Trigonal Ir4Sb4Te3S from first principles

This crystal was derived from IrSbTe (P213) by replacing 25% of the Te by S in an ordered pattern.

The geometry is from HSE06 (VASP, 450 eV cutoff) under symmetry constraints. Values from r2SCAN (VASP) and the machine-learned potential MACE-MPA-0+D3(BJ) follow a separate relaxation.

Computing times, on virtual CPUs of a shared AMD EPYC server
Method | k-points | One run
HSE06 (VASP) | 3×3×3 | 9.3 min on 16 CPUs
r2SCAN (VASP) | 4×4×4 | 2.8 min on 2 CPUs
TASK (VASP) | 4×4×4 | 2.8 min on 1 CPU
HSEsol (VASP) | 2×2×2 | 4.4 min on 4 CPUs
MACE-MPA-0+D3(BJ) | n/a | under 1 s on 1 CPU
One run is the wall time to compute the 12-atom cell from scratch, at fixed geometry with those k-points, plus any analysis of its bands, orbitals and charges, which differs between methods. Semilocal runs correct the energies, forces and stresses of HSE06 (VASP) for a coarse k-mesh, and a single run's time leaves them out.

Spin-orbit coupling is left out of the properties listed below, though the crystal holds Ir, Sb and Te. The formation energy's elemental references include the S8 molecule. The HSE06 k-mesh is coarse, which can put its gap about 0.05 eV off.

data_Ir4Sb4Te3S
_symmetry_space_group_name_H-M 'R3'
_symmetry_Int_Tables_number 146
_cell_length_a 8.907
_cell_length_b 8.907
_cell_length_c 11.054
_cell_angle_alpha 90
_cell_angle_beta 90
_cell_angle_gamma 120
loop_
_atom_site_label
_atom_site_fract_x
_atom_site_fract_y
_atom_site_fract_z
Sb1 0 0 0.6171
Sb2 0.2458 0.2513 0.125
S1 0 0 0.382
Te1 0.4165 0.0844 0.2077
Ir1 0 0 0.0005
Ir2 0.0059 0.5035 0.0007

Band gap (eV): HSE06 gives 1.33, r2SCAN gives 0.86
Formation energy (eV/atom): HSE06 gives −0.598, r2SCAN gives −0.478, MACE-MPA-0+D3(BJ) gives −0.461
Volume per atom (Å³): HSE06 gives 21.10, r2SCAN gives 21.54, MACE-MPA-0+D3(BJ) gives 21.13
Bulk modulus (GPa): MACE-MPA-0+D3(BJ) gives 149
Harmonic-mean electron mass (m_e): HSE06 gives 0.444, r2SCAN gives 0.443

In HSE06 the gap is indirect.

At 0 K, MACE-MPA-0+D3(BJ) finds no imaginary vibration at the zone centre. Its HSE06 energy of mixing from IrSbTe and IrSbS in the P213 structure is +50 meV/atom.